Relaxed structures: MoN

Superlattices of MoN and WN were built with (0001) interfaces. Each has n planes of Mo and then n of W, and n was varied. Each stands free: its atoms and lattice relaxed, so the two kinds of layer share one in-plane lattice. The two pure crystals are given unstrained, in the same structure.

MoWN2 (P3m1), 2 + 2 superlattice, relaxed in PBEsol (Quantum ESPRESSO):
{"group": "P3m1", "cell": {"a": 2.833, "c": 11.398}, "sites": [["Mo", "1a", 0, 0, 0.7516], ["Mo", "1a", 0, 0, 0.9978], ["N", "1b", "1/3", "2/3", 0.1299], ["N", "1b", "1/3", "2/3", 0.3692], ["N", "1c", "2/3", "1/3", 0.629], ["N", "1c", "2/3", "1/3", 0.8721], ["W", "1a", 0, 0, 0.2485], ["W", "1a", 0, 0, 0.5019]]}

MoWN2 (P3m1), 4 + 4 superlattice, relaxed in PBEsol (Quantum ESPRESSO):
{"group": "P3m1", "cell": {"a": 2.833, "c": 22.783}, "sites": [["Mo", "1a", 0, 0, 0.627], ["Mo", "1a", 0, 0, 0.7507], ["Mo", "1a", 0, 0, 0.8745], ["Mo", "1a", 0, 0, 0.9977], ["N", "1b", "1/3", "2/3", 0.0639], ["N", "1b", "1/3", "2/3", 0.1839], ["N", "1b", "1/3", "2/3", 0.5656], ["N", "1b", "1/3", "2/3", 0.6868], ["N", "1c", "2/3", "1/3", 0.3148], ["N", "1c", "2/3", "1/3", 0.4357], ["N", "1c", "2/3", "1/3", 0.8146], ["N", "1c", "2/3", "1/3", 0.9348], ["W", "1a", 0, 0, 0.1231], ["W", "1a", 0, 0, 0.2493], ["W", "1a", 0, 0, 0.3755], ["W", "1a", 0, 0, 0.5022]]}
